Relaxed structures: SnGe2Te3

One point defect at a time was put into SnGe2Te3: Ge vacancy (site 1 of 2); Ge vacancy (site 2 of 2); Te vacancy (site 3 of 3). The perfect cell has 24 atoms. Its lattice was held, and the atoms relaxed.

SnGe2Te3 (Cm), relaxed in PBE (GPAW):
{"group": "Cm", "cell": {"a": 7.766, "b": 4.312, "c": 10.653, "beta": 91.47}, "sites": [["Ge", "2a", 0.0083, 0, 0.9914], ["Ge", "2a", 0.3421, 0, 0.6726], ["Sn", "2a", 0.1636, 0.5, 0.3319], ["Te", "2a", 0.134, 0.5, 0.8418], ["Te", "2a", 0.301, 0, 0.1606], ["Te", "2a", 0.4671, 0.5, 0.5227]]}

SnGe2Te3 (Cm), relaxed in LDA (VASP):
{"group": "Cm", "cell": {"a": 7.434, "b": 4.228, "c": 10.446, "beta": 90.62}, "sites": [["Ge", "2a", 0.3329, 0, 0.6736], ["Ge", "2a", 0.4988, 0.5, 0.9914], ["Sn", "2a", 0.159, 0.5, 0.3326], ["Te", "2a", 0.1418, 0.5, 0.8413], ["Te", "2a", 0.3083, 0, 0.1589], ["Te", "2a", 0.4752, 0.5, 0.5233]]}

A neutral Ge vacancy (site 1 of 2) in SnGe2Te3 (Cm), 24-atom cell, relaxed in PBE (GPAW):
23
Lattice="0 -8.6238 0 -7.7659 -4.3119 -0.0745 0.3757 -4.3119 -10.6469" pbc="T T T"
Ge -3.595 -15.105 -10.609
Ge -3.595 -10.767 -10.609
Ge 0.308 -4.312 -10.485
Te -4.563 -12.936 -9.028
Te -4.628 -8.624 -8.993
Te -0.782 -10.833 -8.949
Te -0.782 -6.415 -8.949
Ge -2.177 -12.936 -7.457
Ge -6.359 -15.095 -7.228
Ge -6.359 -10.777 -7.228
Ge -2.375 -8.624 -7.099
Te -7.364 -12.936 -5.63
Te -3.454 -10.77 -5.569
Te -7.327 -8.624 -5.584
Te -3.454 -6.477 -5.569
Sn -4.937 -8.624 -3.665
Sn -1.202 -10.791 -3.55
Sn -1.202 -6.456 -3.55
Sn -4.891 -4.312 -3.456
Te -6.126 -10.78 -1.793
Te -6.126 -6.468 -1.793
Te -2.337 -4.312 -1.76
Te -2.276 -8.624 -1.715

A neutral Ge vacancy (site 2 of 2) in SnGe2Te3 (Cm), 24-atom cell, relaxed in PBE (GPAW):
23
Lattice="0 -8.6238 0 -7.7659 -4.3119 -0.0745 0.3757 -4.3119 -10.6469" pbc="T T T"
Ge -7.377 -12.936 -10.66
Ge -3.659 -15.111 -10.619
Ge -3.659 -10.761 -10.619
Ge -7.224 -8.624 -10.494
Te -4.626 -12.936 -8.986
Te -0.661 -10.819 -8.956
Te -4.728 -8.624 -9.014
Te -0.661 -6.429 -8.956
Ge -6.29 -15.112 -7.209
Ge -6.29 -10.759 -7.209
Ge -2.406 -12.936 -7.13
Te -7.352 -12.936 -5.648
Te -3.478 -10.81 -5.551
Te -7.336 -8.624 -5.599
Te -3.478 -6.437 -5.551
Sn -4.925 -12.936 -3.851
Sn -1.203 -10.765 -3.552
Sn -4.953 -8.624 -3.55
Sn -1.203 -6.482 -3.552
Te -6.168 -10.767 -1.814
Te -6.168 -6.481 -1.814
Te -2.303 -8.624 -1.738
Te -2.273 -4.312 -1.712

A neutral Te vacancy (site 3 of 3) in SnGe2Te3 (Cm), 24-atom cell, relaxed in PBE (GPAW):
23
Lattice="0 -8.6238 0 -7.7659 -4.3119 -0.0745 0.3757 -4.3119 -10.6469" pbc="T T T"
Ge -7.21 -12.936 -10.556
Ge -7.116 -8.624 -10.502
Te -4.715 -12.936 -9.092
Te -0.696 -10.807 -9.055
Te -4.721 -8.624 -9.05
Te -0.696 -6.441 -9.055
Ge -6.391 -15.154 -7.205
Ge -6.391 -10.718 -7.205
Ge -2.088 -4.312 -7.094
Ge -2.116 -8.624 -7.033
Te -7.419 -12.936 -5.653
Te -3.395 -10.783 -5.674
Te -3.395 -6.465 -5.674
Te -7.481 -8.624 -5.575
Sn -4.691 -8.624 -3.486
Sn -4.882 -4.312 -3.495
Sn -1.465 -10.44 -3.388
Sn -1.465 -6.808 -3.388
Te -6.218 -10.751 -1.909
Te -6.218 -6.497 -1.909
Te -2.338 -4.312 -1.822
Ge -4.094 -10.776 -0.061
Ge -4.094 -6.472 -0.061

A neutral Te vacancy (site 3 of 3) in SnGe2Te3 (Cm), 24-atom cell, relaxed in LDA (VASP):
23
Lattice="0 -8.4561 0 -7.433 -4.228 -0.125 0.2884 -4.228 -10.4421" pbc="T T T"
Ge -7.025 -12.684 -10.479
Ge -3.422 -10.564 -10.471
Ge -7.038 -8.456 -10.487
Ge -3.422 -6.348 -10.471
Te -4.532 -12.684 -8.906
Te -0.815 -10.579 -8.863
Te -4.592 -8.456 -8.947
Te -0.815 -6.333 -8.863
Ge -6.022 -10.516 -7.072
Ge -6.022 -6.396 -7.072
Ge -2.15 -4.228 -7.073
Ge -2.169 -8.456 -7.034
Te -7.143 -12.684 -5.592
Te -3.38 -10.572 -5.586
Te -3.38 -6.34 -5.586
Te -7.169 -8.456 -5.451
Sn -4.643 -8.456 -3.525
Sn -4.721 -4.228 -3.535
Sn -1.305 -10.204 -3.273
Sn -1.305 -6.709 -3.273
Te -6.007 -10.561 -1.863
Te -6.007 -6.351 -1.863
Te -2.23 -4.228 -1.775
